Relaxed structures: NaZr2BiTe2

Hydrostatic pressure was applied to NaZr2BiTe2. The atoms and the lattice relaxed at each pressure.

NaZr2BiTe2 (R-3m), relaxed in rMS-RPBEl (VASP):
{"group": "R-3m", "cell": {"a": 4.215, "c": 33.287}, "sites": [["Bi", "3b", 0, 0, 0.5], ["Na", "3a", 0, 0, 0], ["Te", "6c", 0, 0, 0.2677], ["Zr", "6c", 0, 0, 0.1177]]}

NaZr2BiTe2 (R-3m), relaxed in LDA (SIESTA):
{"group": "R-3m", "cell": {"a": 4.13, "c": 32.382}, "sites": [["Bi", "3b", 0, 0, 0.5], ["Na", "3a", 0, 0, 0], ["Te", "6c", 0, 0, 0.2706], ["Zr", "6c", 0, 0, 0.1161]]}

NaZr2BiTe2 (R-3m), at 1.5 GPa, relaxed in r2SCAN (our DFT code):
{"group": "R-3m", "cell": {"a": 4.177, "c": 32.519}, "sites": [["Bi", "3b", 0, 0, 0.5], ["Na", "3a", 0, 0, 0], ["Te", "6c", 0, 0, 0.2707], ["Zr", "6c", 0, 0, 0.116]]}

NaZr2BiTe2 (R-3m), at 1.5 GPa, relaxed in PBEsol (our DFT code):
{"group": "R-3m", "cell": {"a": 4.113, "c": 32.45}, "sites": [["Bi", "3b", 0, 0, 0.5], ["Na", "3a", 0, 0, 0], ["Te", "6c", 0, 0, 0.2706], ["Zr", "6c", 0, 0, 0.1159]]}

NaZr2BiTe2 (R-3m), at 1.5 GPa, relaxed in rMS-RPBEl (VASP):
{"group": "R-3m", "cell": {"a": 4.174, "c": 32.887}, "sites": [["Bi", "3b", 0, 0, 0.5], ["Na", "3a", 0, 0, 0], ["Te", "6c", 0, 0, 0.2691], ["Zr", "6c", 0, 0, 0.1169]]}

NaZr2BiTe2 (R-3m), at 1.5 GPa, relaxed in HSE06 (our DFT code):
{"group": "R-3m", "cell": {"a": 4.15, "c": 32.548}, "sites": [["Bi", "3b", 0, 0, 0.5], ["Na", "3a", 0, 0, 0], ["Te", "6c", 0, 0, 0.2701], ["Zr", "6c", 0, 0, 0.1164]]}

NaZr2BiTe2 (R-3m), at 1.5 GPa, relaxed in LDA (SIESTA):
{"group": "R-3m", "cell": {"a": 4.098, "c": 32.032}, "sites": [["Bi", "3b", 0, 0, 0.5], ["Na", "3a", 0, 0, 0], ["Te", "6c", 0, 0, 0.2718], ["Zr", "6c", 0, 0, 0.1155]]}

NaZr2BiTe2 (R-3m), at 3 GPa, relaxed in r2SCAN (our DFT code):
{"group": "R-3m", "cell": {"a": 4.145, "c": 32.196}, "sites": [["Bi", "3b", 0, 0, 0.5], ["Na", "3a", 0, 0, 0], ["Te", "6c", 0, 0, 0.2717], ["Zr", "6c", 0, 0, 0.1154]]}

NaZr2BiTe2 (R-3m), at 3 GPa, relaxed in PBEsol (our DFT code):
{"group": "R-3m", "cell": {"a": 4.081, "c": 32.143}, "sites": [["Bi", "3b", 0, 0, 0.5], ["Na", "3a", 0, 0, 0], ["Te", "6c", 0, 0, 0.2716], ["Zr", "6c", 0, 0, 0.1154]]}

NaZr2BiTe2 (R-3m), at 3 GPa, relaxed in rMS-RPBEl (VASP):
{"group": "R-3m", "cell": {"a": 4.138, "c": 32.559}, "sites": [["Bi", "3b", 0, 0, 0.5], ["Na", "3a", 0, 0, 0], ["Te", "6c", 0, 0, 0.2702], ["Zr", "6c", 0, 0, 0.1163]]}

NaZr2BiTe2 (R-3m), at 3 GPa, relaxed in HSE06 (our DFT code):
{"group": "R-3m", "cell": {"a": 4.118, "c": 32.221}, "sites": [["Bi", "3b", 0, 0, 0.5], ["Na", "3a", 0, 0, 0], ["Te", "6c", 0, 0, 0.2711], ["Zr", "6c", 0, 0, 0.1158]]}

NaZr2BiTe2 (R-3m), at 3 GPa, relaxed in LDA (SIESTA):
{"group": "R-3m", "cell": {"a": 4.068, "c": 31.75}, "sites": [["Bi", "3b", 0, 0, 0.5], ["Na", "3a", 0, 0, 0], ["Te", "6c", 0, 0, 0.2727], ["Zr", "6c", 0, 0, 0.115]]}

NaZr2BiTe2 (R-3m), at 4.5 GPa, relaxed in r2SCAN (our DFT code):
{"group": "R-3m", "cell": {"a": 4.115, "c": 31.92}, "sites": [["Bi", "3b", 0, 0, 0.5], ["Na", "3a", 0, 0, 0], ["Te", "6c", 0, 0, 0.2726], ["Zr", "6c", 0, 0, 0.115]]}

NaZr2BiTe2 (R-3m), at 4.5 GPa, relaxed in PBEsol (our DFT code):
{"group": "R-3m", "cell": {"a": 4.05, "c": 31.891}, "sites": [["Bi", "3b", 0, 0, 0.5], ["Na", "3a", 0, 0, 0], ["Te", "6c", 0, 0, 0.2725], ["Zr", "6c", 0, 0, 0.1149]]}

NaZr2BiTe2 (R-3m), at 4.5 GPa, relaxed in rMS-RPBEl (VASP):
{"group": "R-3m", "cell": {"a": 4.098, "c": 32.349}, "sites": [["Bi", "3b", 0, 0, 0.5], ["Na", "3a", 0, 0, 0], ["Te", "6c", 0, 0, 0.2711], ["Zr", "6c", 0, 0, 0.1158]]}

NaZr2BiTe2 (R-3m), at 4.5 GPa, relaxed in HSE06 (our DFT code):
{"group": "R-3m", "cell": {"a": 4.089, "c": 31.946}, "sites": [["Bi", "3b", 0, 0, 0.5], ["Na", "3a", 0, 0, 0], ["Te", "6c", 0, 0, 0.272], ["Zr", "6c", 0, 0, 0.1154]]}

NaZr2BiTe2 (R-3m), at 4.5 GPa, relaxed in LDA (SIESTA):
{"group": "R-3m", "cell": {"a": 4.041, "c": 31.519}, "sites": [["Bi", "3b", 0, 0, 0.5], ["Na", "3a", 0, 0, 0], ["Te", "6c", 0, 0, 0.2736], ["Zr", "6c", 0, 0, 0.1145]]}
